Computed properties of YAlSc2In2N6 (C2)

YAlSc2In2N6 was built from YScInN3 (Imm2; itself made from ScN by substitution) by replacing 50% of the Y by Al in an ordered pattern.

How was it computed?
We optimised the atoms and lattice with plane-wave PBE in GPAW, keeping the symmetry. For comparison we relaxed it with the machine-learned potential PET-MAD-S 1.6.

Computing times, on virtual CPUs of a shared server
Method | k-points | One run
PBE (GPAW) | 5×5×5 | 5.7 min on 6 CPUs
PET-MAD-S 1.6 | n/a | under 1 s on 1 CPU
One run is the wall time to compute the 12-atom cell from scratch, at fixed geometry with those k-points, plus any analysis of its bands, orbitals and charges, which differs between methods.

What does the calculation predict?
Band gap (eV): PBE gives 1.61
Formation energy (eV/atom): PBE gives −0.900, PET-MAD-S 1.6 gives −1.209
Volume per atom (Å³): PBE gives 12.05, PET-MAD-S 1.6 gives 11.81
Harmonic-mean electron mass (m_e): PBE gives 0.503

In PBE the gap is indirect; the valence edge is mainly N p; the conduction edge is mainly Sc d.

What is known of its stability?
At 0 K, PET-MAD-S 1.6 finds it unstable against strain. Its PBE energy of mixing from YScInN3 and AlScInN3 in the Imm2 structure is +19 meV/atom.

Where are the atoms?
The crystal is monoclinic (C2). Its primitive cell in fractional coordinates:
a, b, c = 5.63, 5.63, 5.574 Å; α, β, γ = 80.99°, 99.01°, 59.63°
N 0.7255 0.2603 0.2677
N 0.2603 0.7255 0.7323
N 0.108 0.5785 0.2615
N 0.5785 0.108 0.7385
N 0.4323 0.9052 0.2567
N 0.9052 0.4323 0.7433
Sc 0.8279 0.8279 0.5
Sc 0.3364 0.3364 0
Al 0.4921 0.4921 0.5
Y 0.0015 0.0015 0
In 0.664 0.664 0
In 0.1682 0.1682 0.5

Y has 6 N at 2.31 to 2.43 Å; Sc has 6 N at 2.21 to 2.36 Å; Al has 6 N at 2.11 to 2.33 Å.